Relaxed structures: Ge31P

A second P atom was put on Ge sites at different distances from the first, in P-doped Ge. All runs used one cell of 32 atoms, in which the atoms and the lattice relaxed.

Ge31P (I-43m), relaxed in PBEsol (GPAW):
{"group": "I-43m", "cell": {"a": 11.378}, "sites": [["Ge", "6b", 0, 0, 0.5], ["Ge", "8c", 0.1232, 0.1232, 0.8768], ["Ge", "24g", 0.0019, 0.2491, 0.2491], ["Ge", "24g", 0.1244, 0.3741, 0.6259], ["P", "2a", 0, 0, 0]]}

Ge15P (R-3m), close pair, relaxed in PBEsol (GPAW):
{"group": "R-3m", "cell": {"a": 15.912, "c": 10.044}, "sites": [["Ge", "18h", 0.0005, 0.5003, 0.3769], ["Ge", "18h", 0.081, 0.162, 0.2834], ["Ge", "18h", 0.0838, 0.1675, 0.0396], ["Ge", "36i", 0.001, 0.2484, 0.3759], ["P", "6c", 0, 0, 0.3587]]}

Ge15P (started in Fmm2), middle pair, relaxed in PBEsol (GPAW):
{"group": "Cm", "cell": {"a": 11.19, "b": 15.935, "c": 9.94, "beta": 124.25}, "sites": [["Ge", "2a", 0.0024, 0.5, 0.006], ["Ge", "2a", 0.2336, 0, 0.25], ["Ge", "2a", 0.2464, 0.5, 0.494], ["Ge", "2a", 0.2496, 0.5, 0.25], ["Ge", "2a", 0.4905, 0.5, 0.7437], ["Ge", "2a", 0.4967, 0, 0.7562], ["Ge", "4b", 0.0012, 0.25, 0.75], ["Ge", "4b", 0.0034, 0.2497, 0.0004], ["Ge", "4b", 0.1198, 0.3748, 0.496], ["Ge", "4b", 0.1241, 0.3768, 0.7464], ["Ge", "4b", 0.1277, 0.1232, 0.7536], ["Ge", "4b", 0.1293, 0.1218, 0.5046], ["Ge", "4b", 0.2525, 0.2524, 0.25], ["Ge", "4b", 0.253, 0.2498, 0.4997], ["Ge", "4b", 0.3703, 0.1235, 0.25], ["Ge", "4b", 0.3738, 0.1252, 0.004], ["Ge", "4b", 0.3748, 0.3782, 0.9954], ["Ge", "4b", 0.3822, 0.3786, 0.25], ["P", "2a", 0.2587, 0, 0.5109], ["P", "2a", 0.4978, 0.5, 0.9891]]}

Ge15P (C2/m), far pair, relaxed in PBEsol (GPAW):
{"group": "C2/m", "cell": {"a": 11.31, "b": 16.014, "c": 9.891, "beta": 124.83}, "sites": [["Ge", "4i", 0.0011, 0.5, 0.8763], ["Ge", "4i", 0.0032, 0, 0.1271], ["Ge", "4i", 0.2469, 0.5, 0.3763], ["Ge", "8j", 0.0002, 0.2511, 0.8745], ["Ge", "8j", 0.1226, 0.1251, 0.8706], ["Ge", "8j", 0.1247, 0.1261, 0.6227], ["Ge", "8j", 0.1261, 0.3789, 0.6258], ["Ge", "8j", 0.1295, 0.3768, 0.878], ["Ge", "8j", 0.2489, 0.2483, 0.3753], ["P", "4i", 0.2473, 0, 0.3741]]}
